Relaxed structures: CrSb2

In CrSb2, every Cr atom was replaced by Mo or W. Each began in the structure of CrSb2, and the atoms and the lattice relaxed within its symmetry.

MoSb2 (Pnnm), held on the lattice of CrSb2, relaxed in PBE (VASP):
{"group": "Pnnm", "cell": {"a": 6.024, "b": 6.913, "c": 3.322}, "sites": [["Mo", "2a", 0, 0, 0], ["Sb", "4g", 0.1945, 0.3529, 0]]}
